Relaxed structures: WMoN2

In WMoN2, every Mo atom was replaced by V or Cr. Each began in the structure of WMoN2, and the atoms and the lattice relaxed within its symmetry.

WMoN2 (P3m1), relaxed in LDA (VASP):
{"group": "P3m1", "cell": {"a": 2.903, "c": 6.263}, "sites": [["Mo", "1a", 0, 0, 0.8468], ["N", "1a", 0, 0, 0.5316], ["N", "1c", "2/3", "1/3", 0.0288], ["W", "1c", "2/3", "1/3", 0.3428]]}

WVN2 (P3m1), unstable to distortion according to a learned potential, relaxed in LDA (VASP):
{"group": "P3m1", "cell": {"a": 2.976, "c": 5.693}, "sites": [["N", "1a", 0, 0, 0.5464], ["N", "1c", "2/3", "1/3", 0.9945], ["V", "1a", 0, 0, 0.8698], ["W", "1c", "2/3", "1/3", 0.3393]]}

WCrN2 (P3m1), held on the lattice of WMoN2, spin-polarized, relaxed in LDA (VASP):
{"group": "P3m1", "cell": {"a": 2.903, "c": 6.263}, "sites": [["Cr", "1a", 0, 0, 0.8639], ["N", "1a", 0, 0, 0.547], ["N", "1c", "2/3", "1/3", 0.9982], ["W", "1c", "2/3", "1/3", 0.3409]]}
